Relaxed structures: Zn5CdSnO8

In Zn5CdSnO8, every Sn atom was replaced by Si or Ge. Each began in the structure of Zn5CdSnO8, and the atoms and the lattice relaxed within its symmetry.

Zn5CdSnO8 (Immm), unstable to distortion according to a learned potential, relaxed in rSCAN (VASP):
{"group": "Immm", "cell": {"a": 6.116, "b": 6.289, "c": 8.745}, "sites": [["Cd", "2d", 0, 0.5, 0], ["O", "4i", 0, 0, 0.2364], ["O", "4j", 0, 0.5, 0.2597], ["O", "8n", 0.2434, 0.2251, 0], ["Sn", "2a", 0, 0, 0], ["Zn", "2b", 0, 0.5, 0.5], ["Zn", "8k", 0.25, 0.25, 0.25]]}

Zn5CdSnO8 (Immm), unstable to distortion according to a learned potential, relaxed in PBEsol+D3(BJ) (SIESTA):
{"group": "Immm", "cell": {"a": 6.067, "b": 6.236, "c": 8.68}, "sites": [["Cd", "2d", 0, 0.5, 0], ["O", "4i", 0, 0, 0.2401], ["O", "4j", 0, 0.5, 0.2598], ["O", "8n", 0.2474, 0.2289, 0], ["Sn", "2a", 0, 0, 0], ["Zn", "2b", 0, 0.5, 0.5], ["Zn", "8k", 0.25, 0.25, 0.25]]}

Zn5CdSiO8 (Immm), relaxed in PBEsol (VASP):
{"group": "Immm", "cell": {"a": 5.961, "b": 6.186, "c": 8.599}, "sites": [["Cd", "2d", 0, 0.5, 0], ["O", "4i", 0, 0, 0.215], ["O", "4j", 0, 0.5, 0.2609], ["O", "8n", 0.2189, 0.204, 0], ["Si", "2a", 0, 0, 0], ["Zn", "2b", 0, 0.5, 0.5], ["Zn", "8k", 0.25, 0.25, 0.25]]}

Zn5CdGeO8 (Immm), relaxed in PBEsol (VASP):
{"group": "Immm", "cell": {"a": 6.016, "b": 6.222, "c": 8.655}, "sites": [["Cd", "2d", 0, 0.5, 0], ["Ge", "2a", 0, 0, 0], ["O", "4i", 0, 0, 0.2243], ["O", "4j", 0, 0.5, 0.2604], ["O", "8n", 0.2296, 0.2132, 0], ["Zn", "2b", 0, 0.5, 0.5], ["Zn", "8k", 0.25, 0.25, 0.25]]}

Zn5CdGeO8 (Immm), relaxed in r2SCAN (VASP):
{"group": "Immm", "cell": {"a": 6.022, "b": 6.229, "c": 8.661}, "sites": [["Cd", "2d", 0, 0.5, 0], ["Ge", "2a", 0, 0, 0], ["O", "4i", 0, 0, 0.2236], ["O", "4j", 0, 0.5, 0.2603], ["O", "8n", 0.2287, 0.2123, 0], ["Zn", "2b", 0, 0.5, 0.5], ["Zn", "8k", 0.25, 0.25, 0.25]]}

Zn5CdGeO8 (Immm), relaxed in rSCAN (VASP):
{"group": "Immm", "cell": {"a": 6.011, "b": 6.22, "c": 8.647}, "sites": [["Cd", "2d", 0, 0.5, 0], ["Ge", "2a", 0, 0, 0], ["O", "4i", 0, 0, 0.2236], ["O", "4j", 0, 0.5, 0.2603], ["O", "8n", 0.2287, 0.2122, 0], ["Zn", "2b", 0, 0.5, 0.5], ["Zn", "8k", 0.25, 0.25, 0.25]]}

Zn5CdGeO8 (Immm), relaxed in PBEsol+D3(BJ) (SIESTA):
{"group": "Immm", "cell": {"a": 5.967, "b": 6.173, "c": 8.59}, "sites": [["Cd", "2d", 0, 0.5, 0], ["Ge", "2a", 0, 0, 0], ["O", "4i", 0, 0, 0.2266], ["O", "4j", 0, 0.5, 0.2604], ["O", "8n", 0.2326, 0.2157, 0], ["Zn", "2b", 0, 0.5, 0.5], ["Zn", "8k", 0.25, 0.25, 0.25]]}

Zn5CdGeO8 (Immm), held on the lattice of Zn5CdSnO8, relaxed in HSE06 (VASP):
{"group": "Immm", "cell": {"a": 6.133, "b": 6.305, "c": 8.773}, "sites": [["Cd", "2d", 0, 0.5, 0], ["Ge", "2a", 0, 0, 0], ["O", "4i", 0, 0, 0.2207], ["O", "4j", 0, 0.5, 0.2599], ["O", "8n", 0.2246, 0.2104, 0], ["Zn", "2b", 0, 0.5, 0.5], ["Zn", "8k", 0.25, 0.25, 0.25]]}

Zn5CdGeO8 (Immm), held on the lattice of Zn5CdSnO8, relaxed in PBEsol (VASP):
{"group": "Immm", "cell": {"a": 6.114, "b": 6.29, "c": 8.747}, "sites": [["Cd", "2d", 0, 0.5, 0], ["Ge", "2a", 0, 0, 0], ["O", "4i", 0, 0, 0.2227], ["O", "4j", 0, 0.5, 0.2608], ["O", "8n", 0.2273, 0.2119, 0], ["Zn", "2b", 0, 0.5, 0.5], ["Zn", "8k", 0.25, 0.25, 0.25]]}

Zn5CdGeO8 (Immm), held on the lattice of Zn5CdSnO8, relaxed in r2SCAN (VASP):
{"group": "Immm", "cell": {"a": 6.124, "b": 6.299, "c": 8.76}, "sites": [["Cd", "2d", 0, 0.5, 0], ["Ge", "2a", 0, 0, 0], ["O", "4i", 0, 0, 0.222], ["O", "4j", 0, 0.5, 0.2606], ["O", "8n", 0.2264, 0.2111, 0], ["Zn", "2b", 0, 0.5, 0.5], ["Zn", "8k", 0.25, 0.25, 0.25]]}
